Magnetic moments of Mn4Al3B2 (P4/mmm)

The starting structure is that of Ru4Al3B2 (P4/mmm), with Ru replaced by Mn.

VASP relaxed the atoms and the lattice in PBE, with PBE PAW potentials (B, Al, Mn_pv), a 520 eV cutoff, Gaussian smearing of 0.1 eV and 3×3×9 k-points along the computed cell's own vectors. The spins are collinear and spin–orbit coupling is left out, so no moment has an orbital part. An atom's moment is the part within a sphere round it, so the atoms' moments needn't add up to the cell's. In a test, such moments on V to Ni lay typically 0.2 to 0.4 μB from measured ordered moments. In a test, a search of spin orders like the one below ended with antiparallel spins for three in four known antiferromagnets, and with parallel ones for seven in eight ferromagnets.

Computing times, on virtual CPUs of a shared server
Method | k-points | Work | Runs | Total CPU time
PBE (VASP) | 3×3×9 | 1 cell of 18 atoms, relaxed | 5 | 46 min
A total includes any relaxation, mostly from another method's geometry, and further runs for band edges, spin states, other properties or references, whose cells and meshes can differ.

The PBE formation energy is against the pure elements, each relaxed by the same method, and has no fitted corrections. In a test on known compounds, such values lay typically 0.05 eV per atom from measured enthalpies, and over 0.18 in one case of ten. It doesn't show whether the crystal is stable against other compounds.

Net spin moment of the 18-atom cell: PBE gives 9.56 μB
Formation energy: PBE gives −0.300 eV/atom
Volume: PBE gives 10.68 Å³ per atom

In PBE the state given has parallel spins, and no gap or one of under 0.1 eV. Its spins started with sizes of 4 μB on Mn. The crystal was first relaxed from a start with parallel spins, and two other patterns of signs were then tried at that geometry. The first state is the one given. The nearest other had antiparallel spins that don't cancel, with a net moment of 7.65 μB for this cell, and lay 12 meV per atom of Mn above it. An order that wasn't tried may lie lower. The relaxation kept the symmetry of the atoms and their starting spins. Any distortions of under 0.02 Å were then averaged out.

The crystal is tetragonal, P4/mmm (No. 123), with a = 8.250 Å, c = 2.824 Å. These and the sites are of the conventional cell, and the computed one has 18 atoms.

Element | Site | Position | Spin moment in PBE (μB)
B | 4k | 0.3063, 0.3063, 1/2 | −0.09
Al | 1b | 0, 0, 1/2 | −0.02
Al | 1d | 1/2, 1/2, 1/2 | −0.03
Al | 4m | 0, 0.3482, 1/2 | −0.04
Mn | 4j | 0.1798, 0.1798, 0 | 1.18
Mn | 4n | 0.2430, 1/2, 0 | 1.32